Computed properties of Hf2ZrAlC4 (R3m)

Hf2ZrAlC4 was built from Hf2ZrTiC4 (R3m; itself made from HfC by substitution) by replacing Ti by Al.

VASP relaxed the cell in PBEsol, with PBE PAW potentials (C, Al, Zr_sv, Hf_pv), a 520 eV cutoff, Gaussian smearing of 0.1 eV. A copy was also relaxed with the machine-learned potential SevenNet-l3i5.

Computing times, on virtual CPUs of a shared server
Method | k-points | One run
PBEsol (VASP) | 13×13×13 | 2.5 min on 2 CPUs
r2SCAN (VASP) | 13×13×13 | 5.4 min on 4 CPUs
SevenNet-l3i5 | n/a | under 1 s on 1 CPU
One run is the wall time to compute the 8-atom cell from scratch, at fixed geometry with those k-points, plus any analysis of its bands, orbitals and charges, which differs between methods.

The density of states is a broadened average over interpolated bands, and can be 20% or more from the value at the Fermi level itself. The formation energy's elemental references include diamond-cubic C.

Trigonal, R3m (No. 160, hexagonal axes), with a = 3.243 Å, c = 31.051 Å
C 3a (0, 0, 0.6249), 3a (0, 0, 0.8715), 3a (0, 0, 0.1275), 3a (0, 0, 0.3764)
Al 3a (0, 0, 0.4996)
Zr 3a (0, 0, 0.2456)
Hf 3a (0, 0, 0.0003), 3a (0, 0, 0.7542)

At 0 K, SevenNet-l3i5 finds no imaginary vibration in a supercell of 32 atoms.

Property | Method and value
Formation energy (eV/atom) | PBEsol gives −0.548, SevenNet-l3i5 gives −0.522
Volume per atom (Å³) | PBEsol gives 11.78, SevenNet-l3i5 gives 12.20
Bulk modulus (GPa) | SevenNet-l3i5 gives 191
Density of states at E_F (states/eV per atom) | PBEsol gives 0.43

It has no band gap in PBEsol, and the states at the Fermi level are mainly C p.